Computed properties of Al3PN2 (I-4m2)

This crystal was built from Al3PSb2 (I-4m2; itself made from AlSb by substitution) by replacing Sb by N.

VASP relaxed the cell in PBEsol, with PBE PAW potentials (N, Al, P), a 520 eV cutoff, Gaussian smearing of 0.1 eV. That geometry also served for r2SCAN (GPAW). A copy was also relaxed with the machine-learned potential PET-OMat-S.

Computing times, on virtual CPUs of a shared server
Method | k-points | One run
PBEsol (VASP) | 11×11×11 | not given
r2SCAN (GPAW) | 11×11×11 | 26 min on 2 CPUs
PET-OMat-S | n/a | under 1 s on 1 CPU
One run is the wall time to compute the 6-atom cell from scratch, at fixed geometry with those k-points, plus any analysis of its bands, orbitals and charges, which differs between methods.

The formation energy's elemental references include orthorhombic P. The hardness isn't simulated, but is estimated as 0.151 times the shear modulus, by Teter's empirical rule. In tests on known covalent crystals, that was typically within 20% of the measured hardness, and at times 50% off. It leaves out the hardening of real samples by alloying, dopants and other defects.

Property | PBEsol | PET-OMat-S | r2SCAN
Band gap (eV) | 0.09 | n/a | 0.56
Formation energy (eV/atom) | −0.963 | −0.941 | n/a
Volume per atom (Å³) | 13.17 | 13.42 | n/a
Bulk modulus (GPa) | 146 | 140 | n/a
Vickers hardness estimate (GPa) | 10.7 | 11.2 | n/a
Shear modulus (GPa) | 71 | 74 | n/a
Debye temperature from elasticity (K) | 691 | 706 | n/a
Highest phonon at Γ (cm⁻¹) | 646 | 618 | n/a

At 0 K, PBEsol finds no imaginary vibration at the zone centre.

The crystal is tetragonal, I-4m2 (No. 119), with a = 3.384 Å, c = 13.797 Å. Its sites are Al 2a (0, 0, 0), 4e (0, 0, 0.3600); P 2d (1/2, 0, 1/4); N 4f (0, 1/2, 0.0680).